Trigonal MgHfAs2 from first principles

MgHfAs2 was built from MgHfBi2 (R-3m; itself made from ScBi by substitution) by replacing Bi by As.

Method
VASP relaxed the cell in LDA, with PBE PAW potentials (Mg, As, Hf_pv), a 450 eV cutoff, Gaussian smearing of 0.1 eV. A copy was also relaxed with the machine-learned potential PET-OMAD-S.

Computing times, on virtual CPUs of a shared server
Method | k-points | One run
LDA (VASP) | 12×12×12 | 3.9 min on 1 CPU
PET-OMAD-S | n/a | under 1 s on 1 CPU
One run is the wall time to compute the 4-atom cell from scratch, at fixed geometry with those k-points, plus any analysis of its bands, orbitals and charges, which differs between methods.

The density of states is a broadened average over interpolated bands, and can be 20% or more from the value at the Fermi level itself. The Fermi velocity is from interpolated bands, which at times puts it 10 to 20% too low.

Structure
data_MgHfAs2
_symmetry_space_group_name_H-M 'R-3m'
_symmetry_Int_Tables_number 166
_cell_length_a 3.776
_cell_length_b 3.776
_cell_length_c 19.016
_cell_angle_alpha 90
_cell_angle_beta 90
_cell_angle_gamma 120
loop_
_atom_site_label
_atom_site_fract_x
_atom_site_fract_y
_atom_site_fract_z
Mg1 0 0 0.5
Hf1 0 0 0
As1 0 0 0.2516

Properties
Formation energy (eV/atom): LDA gives −0.792, PET-OMAD-S gives −0.796
Volume per atom (Å³): LDA gives 19.56, PET-OMAD-S gives 20.12
Bulk modulus (GPa): PET-OMAD-S gives 78
Density of states at E_F (states/eV per atom): LDA gives 0.20
Highest phonon at Γ (cm⁻¹): PET-OMAD-S gives 225
Mean Fermi velocity (10⁵ m/s): LDA gives 6.5

It has no band gap in LDA, and the states at the Fermi level are mainly Hf d and As p.

Stability
At 0 K, local-orbital PBE in the program SIESTA finds no imaginary vibration at the zone centre.